Relaxed structures: Hg6Si2O7

Sheets with different numbers of (010) layers were taken from layered Hg6Si2O7, stacked as in the bulk. Each sheet stands free in vacuum, and its atoms and in-plane lattice relaxed.

Hg6Si2O7 (C2/m), relaxed in PBE+D3(BJ) (VASP):
{"group": "C2/m", "cell": {"a": 11.933, "b": 7.603, "c": 6.123, "beta": 111.36}, "sites": [["Hg", "4i", 0.1148, 0, 0.047], ["Hg", "8j", 0.116, 0.2388, 0.584], ["O", "2b", 0, 0.5, 0], ["O", "4i", 0.1925, 0.5, 0.8767], ["O", "8j", 0.1923, 0.321, 0.2609], ["Si", "4i", 0.1465, 0.5, 0.1018]]}

A sheet of Hg6Si2O7 (C2/m), 1 layer, relaxed in PBE+D3(BJ) (VASP):
15
Lattice="9.6638 1.6422 0 0.0568 5.5687 0 0 0 16.7731" pbc="T T F"
Hg 1.149 3.43 6.2
Hg 8.572 3.781 6.2
O 6.969 2.702 7.028
O 2.751 4.509 7.028
Hg 1.145 0.643 8.387
O 2.597 2.167 8.387
Si 6.474 3.547 8.387
O 4.86 3.605 8.387
Si 3.247 3.664 8.387
O 7.123 5.044 8.387
Hg 8.576 6.568 8.387
O 6.969 2.702 9.746
O 2.751 4.509 9.746
Hg 1.149 3.43 10.573
Hg 8.572 3.781 10.573

A sheet of Hg6Si2O7 (C2/m), 2 layers, relaxed in PBE+D3(BJ) (VASP):
30
Lattice="11.1856 -0.0444 0 -1.0277 6.0629 0 0 0 20.7055" pbc="T T F"
Hg 9.39 2.855 6.793
Hg 0.768 3.163 6.793
O 7.362 2.64 7.04
O 2.796 3.378 7.04
O 5.079 3.009 8.347
Si 3.476 2.737 8.39
Si 6.682 3.281 8.39
O 3.225 1.099 8.502
O 6.933 4.919 8.502
Hg 1.225 0.407 8.686
Hg 8.933 5.612 8.686
O 7.267 2.554 9.77
O 2.891 3.464 9.77
Hg 6.872 0.161 10.322
Hg 3.286 5.857 10.322
Hg 9.392 2.804 10.384
Hg 0.766 3.215 10.384
O 8.998 0.41 10.935
O 1.16 5.608 10.935
Hg 3.854 2.602 12.019
Hg 6.304 3.416 12.019
O 1.854 1.91 12.204
O 8.304 4.109 12.204
Si 1.603 0.272 12.316
Si 8.555 5.747 12.316
O 0 0 12.359
O 8.902 0.324 13.665
O 1.256 5.694 13.665
Hg 6.875 0.11 13.912
Hg 3.283 5.909 13.912
